Relaxed structures: AgAlTe2

The amount of Ru in AgAlTe2 was varied, by putting it in place of one Ag atom in cells of 40 and 16 atoms. In each cell the atoms and the lattice relaxed.

Ru substituting for Ag in AgAlTe2 (I-42d), 10% Ru, spin-polarized, relaxed in r2SCAN:
{"group": "I-4", "cell": {"a": 14.192, "c": 12.138}, "sites": [["Ag", "2b", 0, 0, 0.5], ["Ag", "8g", 0.0989, 0.8013, 0.7491], ["Ag", "8g", 0.1002, 0.3014, 0.0017], ["Al", "2a", 0, 0, 0], ["Al", "2d", 0, 0.5, 0.75], ["Al", "8g", 0.1001, 0.301, 0.5], ["Al", "8g", 0.1004, 0.7979, 0.2495], ["Ru", "2c", 0, 0.5, 0.25], ["Te", "8g", 0.041, 0.1459, 0.1251], ["Te", "8g", 0.0436, 0.653, 0.371], ["Te", "8g", 0.0539, 0.642, 0.8742], ["Te", "8g", 0.0605, 0.154, 0.6243], ["Te", "8g", 0.2424, 0.7458, 0.1241]]}

Ru substituting for Ag in AgAlTe2 (I-42d), 10% Ru, spin-polarized, relaxed in PBEsol:
{"group": "I-4", "cell": {"a": 13.978, "c": 12.155}, "sites": [["Ag", "2b", 0, 0, 0.5], ["Ag", "8g", 0.0988, 0.8016, 0.7492], ["Ag", "8g", 0.1002, 0.3015, 0.0016], ["Al", "2a", 0, 0, 0], ["Al", "2d", 0, 0.5, 0.75], ["Al", "8g", 0.0994, 0.3014, 0.4999], ["Al", "8g", 0.1008, 0.7974, 0.2494], ["Ru", "2c", 0, 0.5, 0.25], ["Te", "8g", 0.0431, 0.1473, 0.1251], ["Te", "8g", 0.0449, 0.6487, 0.3698], ["Te", "8g", 0.0526, 0.6445, 0.8741], ["Te", "8g", 0.0584, 0.1528, 0.6244], ["Te", "8g", 0.2452, 0.7465, 0.1236]]}

Ru substituting for Ag in AgAlTe2 (I-42d), 10% Ru, spin-polarized, relaxed in r2SCAN+rVV10:
{"group": "I-4", "cell": {"a": 14.118, "c": 12.082}, "sites": [["Ag", "2b", 0, 0, 0.5], ["Ag", "8g", 0.0989, 0.8014, 0.7492], ["Ag", "8g", 0.1003, 0.3015, 0.0017], ["Al", "2a", 0, 0, 0], ["Al", "2d", 0, 0.5, 0.75], ["Al", "8g", 0.1, 0.3011, 0.5], ["Al", "8g", 0.1005, 0.7981, 0.2495], ["Ru", "2c", 0, 0.5, 0.25], ["Te", "8g", 0.0413, 0.1463, 0.125], ["Te", "8g", 0.044, 0.6528, 0.3711], ["Te", "8g", 0.0536, 0.6426, 0.8742], ["Te", "8g", 0.0599, 0.1538, 0.6243], ["Te", "8g", 0.2429, 0.7459, 0.1241]]}

Ru substituting for Ag in AgAlTe2 (I-42d), 10% Ru, spin-polarized, relaxed in HSE06:
{"group": "I-4", "cell": {"a": 14.216, "c": 12.136}, "sites": [["Ag", "2b", 0, 0, 0.5], ["Ag", "8g", 0.099, 0.8011, 0.7492], ["Ag", "8g", 0.1, 0.3011, 0.0013], ["Al", "2a", 0, 0, 0], ["Al", "2d", 0, 0.5, 0.75], ["Al", "8g", 0.1001, 0.301, 0.4998], ["Al", "8g", 0.1003, 0.7983, 0.2497], ["Ru", "2c", 0, 0.5, 0.25], ["Te", "8g", 0.0402, 0.1455, 0.1251], ["Te", "8g", 0.0437, 0.6547, 0.3717], ["Te", "8g", 0.0543, 0.6412, 0.8744], ["Te", "8g", 0.0611, 0.1545, 0.6242], ["Te", "8g", 0.2414, 0.7454, 0.1243]]}

Ru substituting for Ag in AgAlTe2 (I-42d), 25% Ru, relaxed in r2SCAN:
16
Lattice="-3.1905 3.2061 5.8877 3.1905 -3.2061 5.8877 6.3386 6.3698 0" pbc="T T T"
Al 3.159 6.38 2.98
Ru -0.011 3.195 3.079
Te 1.569 1.515 4.269
Te 4.789 4.886 4.445
Ag 3.138 -3.098 5.889
Al 0.061 0.012 5.89
Al 6.298 -0.033 5.89
Ag 3.221 3.077 5.889
Te -1.48 1.613 7.275
Te 1.458 4.778 7.275
Te 1.6 -1.473 7.542
Te 4.759 1.451 7.542
Al -0.011 3.195 8.737
Ag 3.159 6.38 8.784
Te 1.6 1.67 10.157
Te 4.719 4.669 10.333

Ru substituting for Ag in AgAlTe2 (I-42d), 25% Ru, relaxed in PBEsol:
16
Lattice="-3.1353 3.1465 5.9451 3.1353 -3.1465 5.9451 6.2524 6.2746 0" pbc="T T T"
Al 3.122 6.279 2.994
Ru -0.005 3.142 3.074
Te 1.541 1.544 4.329
Te 4.719 4.78 4.485
Ag 3.106 -3.075 5.945
Al 0.065 0.007 5.945
Al 6.196 -0.016 5.945
Ag 3.155 3.065 5.945
Te -1.481 1.574 7.37
Te 1.472 4.709 7.37
Te 1.621 -1.466 7.589
Te 4.641 1.457 7.589
Al -0.005 3.142 8.846
Ag 3.122 6.279 8.881
Te 1.585 1.593 10.275
Te 4.66 4.632 10.431

Ru substituting for Ag in AgAlTe2 (I-42d), 25% Ru, relaxed in r2SCAN+rVV10:
16
Lattice="-3.1784 3.2011 5.8324 3.1784 -3.2011 5.8324 6.307 6.3524 0" pbc="T T T"
Al 3.141 6.365 2.956
Ru -0.012 3.189 3.093
Te 1.579 1.5 4.234
Te 4.772 4.86 4.399
Ag 3.109 -3.083 5.833
Al 0.071 0 5.838
Al 6.261 -0.025 5.838
Ag 3.223 3.058 5.833
Te -1.484 1.611 7.183
Te 1.459 4.766 7.183
Te 1.603 -1.467 7.491
Te 4.728 1.442 7.491
Al -0.012 3.189 8.631
Ag 3.141 6.365 8.682
Te 1.574 1.676 10.066
Te 4.688 4.668 10.232

Ru substituting for Ag in AgAlTe2 (I-42d), 25% Ru, relaxed in HSE06:
16
Lattice="-3.2134 3.2686 5.8375 3.2134 -3.2686 5.8375 6.2333 6.344 0" pbc="T T T"
Al 3.068 6.392 2.988
Ru -0.048 3.22 3.289
Te 1.602 1.422 4.201
Te 4.729 4.864 4.391
Ag 3.125 -3.119 5.839
Ag 3.206 3.022 5.839
Al 6.22 -0.073 5.856
Al 0.11 -0.023 5.856
Te -1.484 1.629 7.112
Te 1.387 4.811 7.112
Te 1.651 -1.455 7.543
Te 4.679 1.358 7.543
Al -0.048 3.22 8.564
Ag 3.068 6.392 8.675
Te 1.515 1.75 10.039
Te 4.621 4.652 10.228
